RuIrSi2 (P4/mmm)

RuIrSi2 was built from RuIrAl2 (P4/mmm; itself made from RuAl by substitution) by replacing Al by Si.

The geometry is from PBEsol (VASP, 450 eV cutoff) under symmetry constraints. Values from the machine-learned potential SevenNet-l3i5 follow a separate relaxation.

Computing times, on virtual CPUs of a shared server
Method | k-points | One run
PBEsol (VASP) | 13×13×7 | not given
SCAN (GPAW) | 13×13×7 | 2.8 min on 4 CPUs
SevenNet-l3i5 | n/a | under 1 s on 1 CPU
One run is the wall time to compute the 4-atom cell from scratch, at fixed geometry with those k-points, plus any analysis of its bands, orbitals and charges, which differs between methods.

The plasma energy is the unscreened one, from the bands' slopes on the Fermi surface, which was sampled on a fine grid of its own, and not on the k-mesh. It is not the plasmon's energy, which is shifted by transitions between bands. Among metals that have been measured, Drude fits to optical data mostly come within 10% of such values for simple and noble metals. They are up to about 40% lower for transition metals and their compounds, and lower still for strongly correlated ones. The mean over directions is a root mean square. Spin-orbit coupling can matter with Ir: in tests on metals with 5d elements, it lowered the plasma energy by 5% typically and 17% at most. The product ρλ of resistivity and mean free path follows from the Fermi surface alone, which was sampled on a fine grid of its own, and not on the k-mesh. It assumes one mean free path λ for all electrons, and gives neither ρ nor λ by itself. The smaller it is, the less resistivity a thin film's or wire's surfaces add. As a guide to real films it is rough: among metals that have been measured, fits to resistivity against thickness match it for some, and are larger for most, at times tenfold. The mean over directions is a harmonic one. Spin-orbit coupling can matter with Ir: in tests on W and Pt, it raised ρλ by 10 to 25%.

The crystal is tetragonal (P4/mmm). Its primitive cell in fractional coordinates:
a, b, c = 2.985, 2.985, 5.74 Å; α, β, γ = 90°, 90°, 90°
Si 0 0 0.7456
Si 0 0 0.2544
Ru 0.5 0.5 0.5
Ir 0.5 0.5 0

Formation energy (eV/atom): PBEsol gives −0.524, SevenNet-l3i5 gives −0.528
Volume per atom (Å³): PBEsol gives 12.79, SevenNet-l3i5 gives 13.02
Drude plasma energy (mean over directions), in eV: PBEsol gives 5.91
Resistivity times mean free path, ρλ (mean over directions), in 10⁻¹⁶ Ω m²: PBEsol gives 9.58

It has no band gap in PBEsol, and the states at the Fermi level are mainly Ir d and Ru d.

At 0 K, PBEsol finds it unstable against strain.